Relaxed structures: MgTaRh2

One point defect at a time was put into MgTaRh2: Mg vacancy; Rh vacancy; Ta vacancy. The perfect cell has 32 atoms. Its lattice was held, and the atoms relaxed.

MgTaRh2 (I4/mmm), relaxed in PBEsol:
{"group": "I4/mmm", "cell": {"a": 4.225, "c": 6.729}, "sites": [["Mg", "2a", 0, 0, 0], ["Rh", "4d", 0, 0.5, 0.25], ["Ta", "2b", 0, 0, 0.5]]}

A neutral Mg vacancy in MgTaRh2 (I4/mmm), 32-atom cell, relaxed in r2SCAN:
{"group": "I4/mmm", "cell": {"a": 8.501, "c": 13.465}, "sites": [["Mg", "2b", 0, 0, 0.5], ["Mg", "4c", 0, 0.5, 0], ["Mg", "8f", 0.25, 0.25, 0.25], ["Rh", "16n", 0, 0.2466, 0.1256], ["Rh", "16n", 0, 0.2513, 0.3772], ["Ta", "4d", 0, 0.5, 0.25], ["Ta", "4e", 0, 0, 0.2528], ["Ta", "8h", 0.2411, 0.2411, 0]]}

A neutral Mg vacancy in MgTaRh2 (I4/mmm), 32-atom cell, relaxed in PBEsol:
{"group": "I4/mmm", "cell": {"a": 8.449, "c": 13.458}, "sites": [["Mg", "2b", 0, 0, 0.5], ["Mg", "4c", 0, 0.5, 0], ["Mg", "8f", 0.25, 0.25, 0.25], ["Rh", "16n", 0, 0.2461, 0.1251], ["Rh", "16n", 0, 0.2514, 0.377], ["Ta", "4d", 0, 0.5, 0.25], ["Ta", "4e", 0, 0, 0.2528], ["Ta", "8h", 0.2414, 0.2414, 0]]}

A neutral Rh vacancy in MgTaRh2 (I4/mmm), 32-atom cell, relaxed in r2SCAN:
{"group": "I-4m2", "cell": {"a": 8.501, "c": 13.465}, "sites": [["Mg", "8i", 0, 0.2509, 0.3755], ["Mg", "8i", 0, 0.2587, 0.8692], ["Rh", "2a", 0, 0, 0], ["Rh", "2b", 0, 0, 0.5], ["Rh", "2c", 0, 0.5, 0.25], ["Rh", "4e", 0, 0, 0.2495], ["Rh", "4f", 0, 0.5, 0.5007], ["Rh", "8g", 0.2492, 0.2492, 0], ["Rh", "8h", 0.2487, 0.2513, 0.25], ["Ta", "8i", 0, 0.2476, 0.125], ["Ta", "8i", 0, 0.2494, 0.627]]}

A neutral Rh vacancy in MgTaRh2 (I4/mmm), 32-atom cell, relaxed in PBEsol:
{"group": "I-4m2", "cell": {"a": 8.449, "c": 13.458}, "sites": [["Mg", "8i", 0, 0.2511, 0.3756], ["Mg", "8i", 0, 0.26, 0.8685], ["Rh", "2a", 0, 0, 0], ["Rh", "2b", 0, 0, 0.5], ["Rh", "2c", 0, 0.5, 0.25], ["Rh", "4e", 0, 0, 0.2491], ["Rh", "4f", 0, 0.5, 0.5007], ["Rh", "8g", 0.2492, 0.2492, 0], ["Rh", "8h", 0.248, 0.252, 0.25], ["Ta", "8i", 0, 0.2476, 0.1248], ["Ta", "8i", 0, 0.2487, 0.6268]]}

A neutral Ta vacancy in MgTaRh2 (I4/mmm), 32-atom cell, relaxed in r2SCAN:
{"group": "I4/mmm", "cell": {"a": 8.501, "c": 13.465}, "sites": [["Mg", "4d", 0, 0.5, 0.25], ["Mg", "4e", 0, 0, 0.2502], ["Mg", "8h", 0.2347, 0.2347, 0.5], ["Rh", "16n", 0, 0.2481, 0.1217], ["Rh", "16n", 0, 0.255, 0.3681], ["Ta", "2a", 0, 0, 0], ["Ta", "4c", 0, 0.5, 0], ["Ta", "8f", 0.25, 0.25, 0.25]]}

A neutral Ta vacancy in MgTaRh2 (I4/mmm), 32-atom cell, relaxed in PBEsol:
{"group": "I4/mmm", "cell": {"a": 8.449, "c": 13.458}, "sites": [["Mg", "4d", 0, 0.5, 0.25], ["Mg", "4e", 0, 0, 0.2498], ["Mg", "8h", 0.2348, 0.2348, 0.5], ["Rh", "16n", 0, 0.2482, 0.1217], ["Rh", "16n", 0, 0.2543, 0.3684], ["Ta", "2a", 0, 0, 0], ["Ta", "4c", 0, 0.5, 0], ["Ta", "8f", 0.25, 0.25, 0.25]]}
